Crystal record: BiSbSSe2 (P3m1)

BiSbSSe2 was derived from InSbSSe2 (Cm; itself made from In2Se3 by substitution) by replacing In by Bi.

The geometry is from r2SCAN+D3(BJ) (our DFT code, 500 eV cutoff) under symmetry constraints. Single-point runs followed with G0W0@r2SCAN (VASP). Values from rVV10 (our DFT code) follow a separate relaxation.

Computing times, on virtual CPUs of a shared AMD EPYC server
Method | k-points | One run
r2SCAN+D3(BJ) (our DFT code) | 11×11×4 | 64 s on 1 CPU
r2SCAN+D3(BJ) (VASP) | 11×11×4 | not given
rVV10 (our DFT code) | 11×11×4 | 39 s on 1 CPU
r2SCAN+rVV10 (VASP) | 11×11×4 | not given
PBE0 (our DFT code) | 6×6×2 | 72 s on 1 CPU
HSE06+D3(BJ) (our DFT code) | 4×4×2 | 44 s on 1 CPU
G0W0@r2SCAN (VASP) | 5×5×2 | not given
evGW@r2SCAN (VASP) | 4×4×2 | not given
RPA@r2SCAN (VASP) | n/a | not given
One run is the wall time to compute the 5-atom cell from scratch, at fixed geometry with those k-points, plus any analysis of its bands, orbitals and charges, which differs between methods. Semilocal runs correct the energies, forces and stresses of HSE06+D3(BJ) (our DFT code) for a coarse k-mesh, and a single run's time leaves them out. The RPA's time for a cell covers about twenty starts of its program, on the primitive cell and several k-meshes, which count as one run.

The G0W0@r2SCAN gap is rough, as its basis and k-mesh aren't fully converged. Spin-orbit coupling is left out of the properties listed below, though the crystal holds Bi and Sb. The formation energy's elemental references include the S8 molecule.

The crystal is trigonal (P3m1). Its primitive cell in extended XYZ format, in Å:
5
Lattice="2.0157 3.4914 0 4.0315 0 0 0 0 -9.7548" pbc="T T T"
S 0 0 -0.054
Se 4.031 2.328 -3.331
Se 2.016 1.164 -6.356
Bi 4.031 2.328 -7.967
Sb 2.016 1.164 -1.801

At 0 K, r2SCAN+D3(BJ) finds no imaginary vibration at the zone centre. The RPA's numerical error is about 5 meV per atom in a crystal with a clear gap and 15 in one without, or at times three times that, so it doesn't resolve smaller differences. In RPA@r2SCAN (VASP), at the r2SCAN+D3(BJ) geometry, this crystal's formation energy from the elements is −0.342 eV/atom.

Property | Method and value
Band gap (eV) | r2SCAN+D3(BJ) gives 0.46, G0W0@r2SCAN gives 0.65, rVV10 gives 0.11
Formation energy (eV/atom) | r2SCAN+D3(BJ) gives −0.375, rVV10 gives −0.358
Volume per atom (Å³) | r2SCAN+D3(BJ) gives 27.46, rVV10 gives 28.58
Bulk modulus (GPa) | rVV10 gives 36

In r2SCAN+D3(BJ) the gap is direct; the valence edge is mainly Se p; the conduction edge is mainly Sb p and Bi p. evGW@r2SCAN tends to overestimate gaps. The self-consistent evGW@r2SCAN in the program VASP gives a band gap of 0.71 eV. PBE0 typically makes a semiconductor's gap 0.5 eV too wide. The hybrid PBE0 in our DFT code disagrees on the band gap, giving 1.18 eV. The machine-learned potential PET-OMAD-S+D3(BJ) disagrees on the volume per atom, giving 25.22 Å³. The cohesive energies that follow leave out zero-point motion and spin-orbit coupling. Auxiliary-field quantum Monte Carlo (AFQMC, in our DFT code with VASP) gives a cohesive energy of 3.08 ± 0.08 eV/atom at the r2SCAN+D3(BJ) geometry, while PBEsol gives 3.39, r2SCAN gives 2.90, Hartree-Fock gives 0.68 and the RPA on Hartree-Fock's orbitals gives 2.46.